Relaxed structures: TiMoNi4

Films of TiMoNi4 with (110) faces were cut to different thicknesses. Each has the bulk's composition, and bare surfaces. Indices refer to the conventional cell of the ordered crystal (C2/m). The in-plane lattice was held at the bulk's, and all atoms relaxed.

The (110) surface of TiMoNi4 (C2/m), 5.0 Å film, relaxed in PBEsol:
12
Lattice="4.4269 0.0015 0 -1.7011 6.3982 0 0 0 17.1903" pbc="T T F"
Ni 1.335 1.28 6.643
Ni 2.841 4.5 6.766
Ti 3.615 0.341 7.204
Mo 0.529 3.549 7.464
Ni 2.731 2.491 8.186
Ni -0.163 5.893 8.213
Ni 0.488 1.529 8.977
Ni 2.021 4.933 9.005
Mo -0.204 3.873 9.726
Ti 2.839 0.684 9.986
Ni 1.911 2.923 10.424
Ni -1.01 6.142 10.548

The (110) surface of TiMoNi4 (C2/m), 7.5 Å film, relaxed in PBEsol:
18
Lattice="4.4269 0.0015 0 -1.7011 6.3982 0 0 0 19.7061" pbc="T T F"
Ni 1.417 1.34 6.674
Ni 2.819 4.415 6.704
Ti 3.683 0.306 7.188
Mo 0.565 3.532 7.474
Ni -0.224 5.83 8.142
Ni 2.768 2.541 8.219
Ni 0.541 1.58 8.98
Ni 2.014 4.882 8.996
Ti 2.826 0.683 9.853
Mo -0.238 3.881 9.853
Ni 1.938 2.882 10.71
Ni -1.016 6.183 10.726
Ni 1.184 5.223 11.487
Ni -0.251 1.933 11.564
Mo -1.04 4.231 12.232
Ti 1.97 1.06 12.518
Ni 4.236 0.026 13.032
Ni 1.133 3.349 13.002

The (110) surface of TiMoNi4 (C2/m), 10.1 Å film, relaxed in PBEsol:
24
Lattice="4.4269 0.0015 0 -1.7011 6.3982 0 0 0 22.2219" pbc="T T F"
Ni 1.428 1.339 6.669
Ni 2.823 4.412 6.699
Ti 3.695 0.322 7.178
Mo 0.561 3.526 7.494
Ni -0.215 5.831 8.119
Ni 2.78 2.53 8.215
Ni 0.547 1.555 9
Ni 2.034 4.889 8.972
Ti 2.829 0.643 9.83
Mo -0.218 3.892 9.85
Ni 1.957 2.932 10.663
Ni -1.057 6.141 10.728
Ni -0.219 1.962 11.494
Ni 1.194 5.173 11.559
Ti 2.024 1.064 12.392
Mo -1.057 4.212 12.371
Ni 4.305 0.152 13.222
Ni 1.117 3.216 13.25
Ni 0.372 5.575 14.006
Ni 3.366 2.274 14.103
Mo 2.59 4.579 14.728
Ti 1.158 1.384 15.043
Ni 0.328 3.693 15.523
Ni 3.425 0.367 15.553
